Relaxed structures: NbRu5NiAl5

One point defect at a time was put into NbRu5NiAl5: Al vacancy (site 2 of 3); Al vacancy (site 3 of 3). The perfect cell has 24 atoms. Its lattice was held, and the atoms relaxed.

A neutral Al vacancy (site 2 of 3) in NbRu5NiAl5 (I-4m2), 24-atom cell, relaxed in r2SCAN:
23
Lattice="-4.246 4.246 0 -4.246 -4.246 0 2.123 2.123 8.9748" pbc="T T T"
Nb -2.123 2.123 0.013
Nb -2.123 -2.123 0.088
Ru -4.268 -2.12 1.566
Ru -6.367 -0.045 1.605
Ru -2.125 0.045 1.605
Ru -4.224 2.12 1.566
Al -4.246 0 3.029
Al 0 0 3.026
Al -2.123 -2.123 3.065
Ru -4.204 2.124 4.445
Ru -0.042 2.122 4.445
Ni -2.123 0.009 4.469
Ni -2.123 4.237 4.469
Al -2.123 -2.123 5.905
Al -4.246 0 5.928
Al 0 0 5.926
Al -2.123 2.123 5.946
Ru -2.118 -0.006 7.395
Ru -4.253 2.128 7.426
Ru 0.007 2.118 7.426
Ru -2.128 4.252 7.395
Al -2.123 -2.123 8.971
Al -2.123 2.123 8.956

A neutral Al vacancy (site 2 of 3) in NbRu5NiAl5 (I-4m2), 24-atom cell, relaxed in PBEsol:
23
Lattice="-4.2327 4.2327 0 -4.2327 -4.2327 0 2.1164 2.1164 8.9529" pbc="T T T"
Nb -2.116 2.116 0.012
Nb -2.116 -2.116 0.093
Ru -4.261 -2.114 1.567
Ru -6.347 -0.051 1.6
Ru -2.118 0.051 1.6
Ru -4.205 2.114 1.567
Al -4.233 0 3.026
Al 0 0 3.024
Al -2.116 -2.116 3.054
Ru -4.187 2.117 4.432
Ru -0.046 2.116 4.432
Ni -2.117 0.015 4.455
Ni -2.116 4.217 4.455
Al -2.116 -2.116 5.883
Al -4.233 0 5.913
Al 0 0 5.909
Al -2.116 2.116 5.924
Ru -2.11 -0.006 7.382
Ru -4.241 2.123 7.406
Ru 0.008 2.11 7.406
Ru -2.123 4.239 7.382
Al -2.116 2.116 8.938
Al 2.116 2.116 8.952

A neutral Al vacancy (site 2 of 3) in NbRu5NiAl5 (I-4m2), 24-atom cell, relaxed in r2SCAN+rVV10:
23
Lattice="-4.2367 4.2367 0 -4.2367 -4.2367 0 2.1184 2.1184 8.9558" pbc="T T T"
Nb -2.118 2.118 0.013
Nb -2.118 -2.118 0.088
Ru -4.26 -2.116 1.564
Ru -6.353 -0.046 1.604
Ru -2.12 0.046 1.604
Ru -4.213 2.116 1.564
Al -4.237 0 3.023
Al 0 0 3.021
Al -2.118 -2.118 3.059
Ru -4.192 2.119 4.434
Ru -0.045 2.117 4.434
Ni -2.118 0.011 4.458
Ni -2.118 4.225 4.458
Al -2.118 -2.118 5.89
Al -4.237 0 5.914
Al 0 0 5.912
Al -2.118 2.118 5.932
Ru -2.114 -0.006 7.379
Ru -4.244 2.123 7.41
Ru 0.008 2.113 7.41
Ru -2.123 4.243 7.379
Al -2.118 2.118 8.938
Al -2.118 -2.118 8.953

A neutral Al vacancy (site 3 of 3) in NbRu5NiAl5 (I-4m2), 24-atom cell, relaxed in r2SCAN:
23
Lattice="-4.246 4.246 0 -4.246 -4.246 0 2.123 2.123 8.9748" pbc="T T T"
Al -4.246 0 0.014
Ru -4.246 -2.13 1.547
Ru -4.246 2.13 1.547
Ru -6.379 0.003 1.58
Ru -2.113 -0.003 1.58
Al -4.246 0 3.026
Al 0 0 3.033
Al -2.123 -2.123 3.092
Al -2.123 2.123 3.064
Ni -2.122 -0.002 4.502
Ru -4.215 2.122 4.527
Ru -0.031 2.124 4.527
Ni -2.124 4.248 4.502
Al -4.246 0 5.921
Al 0 0 5.922
Al -2.123 -2.123 5.974
Ru -2.123 0.066 7.362
Ru -4.213 2.123 7.405
Ru -0.033 2.123 7.405
Ru -2.123 4.18 7.362
Al -2.123 -2.123 8.889
Nb -4.246 0 8.961
Nb 0 0 8.962

A neutral Al vacancy (site 3 of 3) in NbRu5NiAl5 (I-4m2), 24-atom cell, relaxed in PBEsol:
23
Lattice="-4.2327 4.2327 0 -4.2327 -4.2327 0 2.1164 2.1164 8.9529" pbc="T T T"
Al -4.233 0 0.01
Ru -4.233 -2.123 1.546
Ru -4.233 2.123 1.546
Ru -6.359 0.004 1.571
Ru -2.106 -0.004 1.571
Al -4.233 0 3.024
Al 0 0 3.03
Al -2.116 -2.116 3.086
Al -2.116 2.116 3.057
Ni -2.116 0.004 4.495
Ru -4.197 2.115 4.519
Ru -0.036 2.118 4.519
Ni -2.117 4.229 4.495
Al -4.233 0 5.907
Al 0 0 5.908
Al -2.116 -2.116 5.952
Ru -2.116 0.064 7.347
Ru -2.116 4.168 7.347
Ru -4.195 2.116 7.38
Ru -0.038 2.117 7.38
Al -2.116 -2.116 8.871
Nb -4.233 0 8.937
Nb 0 0 8.937

A neutral Al vacancy (site 3 of 3) in NbRu5NiAl5 (I-4m2), 24-atom cell, relaxed in r2SCAN+rVV10:
23
Lattice="-4.2367 4.2367 0 -4.2367 -4.2367 0 2.1184 2.1184 8.9558" pbc="T T T"
Al -4.237 0 0.015
Ru -4.237 -2.125 1.544
Ru -4.236 2.125 1.544
Ru -6.365 0.003 1.577
Ru -2.108 -0.003 1.577
Al -4.237 0 3.021
Al 0 0 3.028
Al -2.118 -2.118 3.087
Al -2.118 2.118 3.059
Ni -2.118 0 4.494
Ru -4.204 2.117 4.519
Ru -0.033 2.12 4.519
Ni -2.119 4.237 4.494
Al -4.237 0 5.907
Al 0 0 5.908
Al -2.118 -2.118 5.96
Ru -2.118 0.068 7.344
Ru -2.119 4.169 7.344
Ru -4.201 2.119 7.387
Ru -0.036 2.118 7.387
Al -2.118 -2.118 8.869
Nb -4.237 0 8.942
Nb 0 0 8.943
